Relaxed structures: YNi2B2C

Biaxial strain was applied to YNi2B2C in the (110) plane. Positive strain is tensile. Indices refer to the conventional cell of the ordered crystal (I4/mmm). The atoms and the rest of the lattice relaxed, so that the only stress is the imposed one.

YNi2B2C (I4/mmm), -1.5% biaxial strain in the (110) plane, relaxed in PBEsol (VASP):
{"group": "Fmmm", "cell": {"a": 4.883, "b": 5.011, "c": 10.154}, "sites": [["B", "8i", 0, 0, 0.1463], ["C", "4a", 0, 0, 0], ["Ni", "8f", 0.25, 0.25, 0.25], ["Y", "4b", 0, 0, 0.5]]}

YNi2B2C (I4/mmm), +1.5% biaxial strain in the (110) plane, relaxed in PBEsol (VASP):
{"group": "Fmmm", "cell": {"a": 4.913, "b": 5.032, "c": 10.463}, "sites": [["B", "8i", 0, 0, 0.1436], ["C", "4a", 0, 0, 0], ["Ni", "8f", 0.25, 0.25, 0.25], ["Y", "4b", 0, 0, 0.5]]}

YNi2B2C (I4/mmm), +3% biaxial strain in the (110) plane, relaxed in PBEsol (VASP):
{"group": "Fmmm", "cell": {"a": 4.878, "b": 5.107, "c": 10.617}, "sites": [["B", "8i", 0, 0, 0.1423], ["C", "4a", 0, 0, 0], ["Ni", "8f", 0.25, 0.25, 0.25], ["Y", "4b", 0, 0, 0.5]]}

YNi2B2C (I4/mmm), +3% biaxial strain in the (110) plane, other dimensions held, relaxed in PBEsol (VASP):
{"group": "Fmmm", "cell": {"a": 4.958, "b": 5.107, "c": 10.617}, "sites": [["B", "8i", 0, 0, 0.1425], ["C", "4a", 0, 0, 0], ["Ni", "8f", 0.25, 0.25, 0.25], ["Y", "4b", 0, 0, 0.5]]}
